Computed properties of NiWSe4 (P2/c)

NiWSe4 was modelled from NiWO4 (P2/c) by replacing O by Se.

Our DFT code relaxed the cell in r2SCAN, with our DFT code's soft PAW datasets, plane waves to 500 eV, Gaussian smearing of 0.1 eV. A copy was also relaxed with PBEsol (our DFT code) and the hybrid HISS (our DFT code).

Computing times, on virtual CPUs of a shared AMD EPYC server
Method | k-points | One run
r2SCAN (our DFT code) | 6×5×5 | 1.7 min on 1 CPU
r2SCAN (VASP) | 6×5×5 | not given
PBEsol (our DFT code) | 6×5×5 | 68 s on 1 CPU
r2SCAN (our DFT code, second run) | 6×5×5 | 90 s on 1 CPU
MS0 (VASP) | 6×5×5 | not given
HISS (our DFT code) | 6×5×5 | 77 s on 8 CPUs
HSE06 (VASP) | 3×3×3 | not given
PBEsol+DMFT (w2dynamics) | 6×6×6 | not given
One run is the wall time to compute the 12-atom cell from scratch, at fixed geometry with those k-points, plus any analysis of its bands, orbitals and charges, which differs between methods. DMFT's k-points and times are for primitive cells, which can have fewer atoms, and one run covers its bands and all the iterations of its loop.

A machine-learned potential finds that this structure, once disturbed, distorts and gains at least 8 meV per atom. The properties listed below are for a state with no moment on Ni. HISS tends to make a metal's bands too wide and its moments too large, so a GGA is often nearer to measurement. HISS is a doubly range-separated hybrid on PBE, with exact exchange only at middle range. The density of states is a broadened average over interpolated bands, and can be 20% or more from the value at the Fermi level itself.

Property | Method and value
Formation energy (eV/atom) | r2SCAN gives −0.221, PBEsol gives −0.233
Volume per atom (Å³) | r2SCAN gives 19.23, PBEsol gives 18.46, HISS gives 18.61
Density of states within 0.4 eV of E_F (states/eV per atom) | r2SCAN gives 0.63, PBEsol gives 0.63, HISS gives 0.43

It has no band gap in r2SCAN, and the states at the Fermi level are mainly Se p, Ni d and W d. It has none in HISS either. Dynamical mean-field theory (PBEsol+DMFT in w2dynamics; U = 8.9 eV and J = 0.93 eV on Ni d; a static U of 3 eV on Se p) describes the paramagnet at 600 K. Such results depend on U and J, and some true Mott insulators stay metals. The paramagnet is a Fermi liquid. It has a mass enhancement of 1.1 and no large unscreened d moment.

data_NiWSe4
_symmetry_space_group_name_H-M 'P2/c'
_symmetry_Int_Tables_number 13
_cell_length_a 5.432
_cell_length_b 6.978
_cell_length_c 6.091
_cell_angle_alpha 90
_cell_angle_beta 91.53
_cell_angle_gamma 90
loop_
_atom_site_label
_atom_site_fract_x
_atom_site_fract_y
_atom_site_fract_z
Se1 0.2647 0.1074 0.0719
Se2 0.2176 0.6172 0.0695
Ni1 0 0.1272 0.75
W1 0.5 0.3826 0.25